Relaxed structures: SnGe7

Hydrostatic pressure was applied to SnGe7. The atoms and the lattice relaxed at each pressure.

SnGe7 (Cm), at 0.5 GPa, relaxed in PBE (GPAW):
{"group": "Cm", "cell": {"a": 13.737, "b": 4.142, "c": 7.189, "beta": 99.97}, "sites": [["Ge", "2a", 0.0005, 0, 0.0001], ["Ge", "2a", 0.0639, 0.5, 0.1747], ["Ge", "2a", 0.068, 0, 0.7038], ["Ge", "2a", 0.2481, 0.5, 0.2444], ["Ge", "2a", 0.2518, 0, 0.7548], ["Ge", "2a", 0.303, 0, 0.4344], ["Ge", "2a", 0.3151, 0.5, 0.9378], ["Sn", "2a", 0.4996, 0, 0.5]]}

SnGe7 (Cm), at 1 GPa, relaxed in PBE (GPAW):
{"group": "Cm", "cell": {"a": 13.699, "b": 4.131, "c": 7.169, "beta": 99.97}, "sites": [["Ge", "2a", 0.0004, 0, 0.0002], ["Ge", "2a", 0.0639, 0.5, 0.1747], ["Ge", "2a", 0.0681, 0, 0.7039], ["Ge", "2a", 0.2481, 0.5, 0.2443], ["Ge", "2a", 0.2518, 0, 0.7548], ["Ge", "2a", 0.3029, 0, 0.4344], ["Ge", "2a", 0.3151, 0.5, 0.9377], ["Sn", "2a", 0.4995, 0, 0.5]]}

SnGe7 (Cm), at 2 GPa, relaxed in PBE (GPAW):
{"group": "Cm", "cell": {"a": 13.627, "b": 4.108, "c": 7.131, "beta": 99.97}, "sites": [["Ge", "2a", 0.0004, 0, 0.0003], ["Ge", "2a", 0.064, 0.5, 0.1747], ["Ge", "2a", 0.0681, 0, 0.704], ["Ge", "2a", 0.2481, 0.5, 0.2442], ["Ge", "2a", 0.2519, 0, 0.7549], ["Ge", "2a", 0.3028, 0, 0.4343], ["Ge", "2a", 0.3152, 0.5, 0.9377], ["Sn", "2a", 0.4994, 0, 0.4999]]}
